Crystal record: WTiV2O8 (Cm)

The starting structure is that of VO2 (C2/m), with 1/4 of the V replaced by W and 1/4 of the V replaced by Ti in one ordered arrangement.

How was it computed?
The geometry is from r2SCAN (VASP, 520 eV cutoff) under symmetry constraints. Values from PBEsol (VASP) and the machine-learned potential PET-OMat-S follow a separate relaxation.

Computing times, on virtual CPUs of a shared Intel Xeon server
Method | k-points | One run
r2SCAN (VASP) | 9×9×5 | not given
r2SCAN (GPAW) | 9×9×5 | 33 min on 8 CPUs
PBEsol (VASP) | 9×9×5 | not given
TM (VASP) | 9×9×5 | not given
HSE06 (VASP) | 5×5×3 | not given
PET-OMat-S | n/a | under 1 s on 1 CPU
One run is the wall time to compute the 12-atom cell from scratch, at fixed geometry with those k-points, plus any analysis of its bands, orbitals and charges, which differs between methods.

r2SCAN tends to overstate a metal's moments. r2SCAN often misses the gap of magnetic compounds like this one. The spins were started parallel, and another order may lie lower.

Where are the atoms?
The crystal is monoclinic (Cm). Its primitive cell in fractional coordinates:
a, b, c = 6.438, 6.438, 6.436 Å; α, β, γ = 105.88°, 105.88°, 34.89°
O 0.6426 0.6426 0.0047
O 0.3566 0.3566 0.9999
O 0.7605 0.7605 0.6506
O 0.2429 0.2429 0.3498
O 0.5537 0.5537 0.3546
O 0.4391 0.4391 0.6284
O 0.8733 0.8733 0.2987
O 0.1345 0.1345 0.691
Ti 0.2906 0.2906 0.702
V 0.7003 0.7003 0.2949
V 0.6054 0.6054 0.7243
W 0.4007 0.4007 0.301

What does the calculation predict?
Property | Method and value
Formation energy (eV/atom) | r2SCAN gives −2.705, PBEsol gives −2.499
Spin moment per atom (μB) | r2SCAN gives 0.33, PBEsol gives 0.28
Volume per atom (Å³) | r2SCAN gives 12.18, PBEsol gives 11.92, PET-OMat-S gives 12.85
Bulk modulus (GPa) | PET-OMat-S gives 156

It has no band gap in r2SCAN.

What is known of its stability?
At 0 K, PET-OMat-S finds no imaginary vibration at the zone centre.